Relaxed structures: Y2ScInN4

In Y2ScInN4, one N atom in 16 (next to 4 In, 1 Sc and 1 Y) was replaced by C or S. All runs used one cell of 32 atoms, in which the atoms and the lattice relaxed.

C substituting for N (next to 4 In, 1 Sc and 1 Y) in Y2ScInN4 (P4mm), 1 in 16, spin-polarized, relaxed in PBEsol:
{"group": "I4mm", "cell": {"a": 6.683, "c": 19.02}, "sites": [["C", "2a", 0, 0, 0.1299], ["In", "8c", 0.2471, 0.2471, 0.1307], ["N", "2a", 0, 0, 0.3666], ["N", "2a", 0, 0, 0.6296], ["N", "2a", 0, 0, 0.8679], ["N", "4b", 0, 0.5, 0.1298], ["N", "4b", 0, 0.5, 0.3666], ["N", "8c", 0.2481, 0.2481, 0.7494], ["N", "8c", 0.2489, 0.2489, 0.4967], ["Sc", "2a", 0, 0, 0.2511], ["Sc", "2a", 0, 0, 0.7486], ["Sc", "4b", 0, 0.5, 0.2495], ["Y", "2a", 0, 0, 0.0029], ["Y", "2a", 0, 0, 0.5061], ["Y", "4b", 0, 0.5, 0.0059], ["Y", "8c", 0.25, 0.25, 0.8717]]}

S substituting for N (next to 4 In, 1 Sc and 1 Y) in Y2ScInN4 (P4mm), 1 in 16, relaxed in PBEsol:
{"group": "I4mm", "cell": {"a": 6.765, "c": 18.947}, "sites": [["In", "8c", 0.2351, 0.2351, 0.6291], ["N", "2a", 0, 0, 0.37], ["N", "2a", 0, 0, 0.6299], ["N", "2a", 0, 0, 0.8687], ["N", "4b", 0, 0.5, 0.1302], ["N", "4b", 0, 0.5, 0.3684], ["N", "8c", 0.2488, 0.2488, 0.7489], ["N", "8c", 0.2493, 0.2493, 0.4995], ["S", "2a", 0, 0, 0.1287], ["Sc", "2a", 0, 0, 0.2588], ["Sc", "2a", 0, 0, 0.7514], ["Sc", "4b", 0, 0.5, 0.249], ["Y", "2a", 0, 0, 0.5008], ["Y", "2a", 0, 0, 0.9918], ["Y", "4b", 0, 0.5, 0.0048], ["Y", "8c", 0.2499, 0.2499, 0.3712]]}
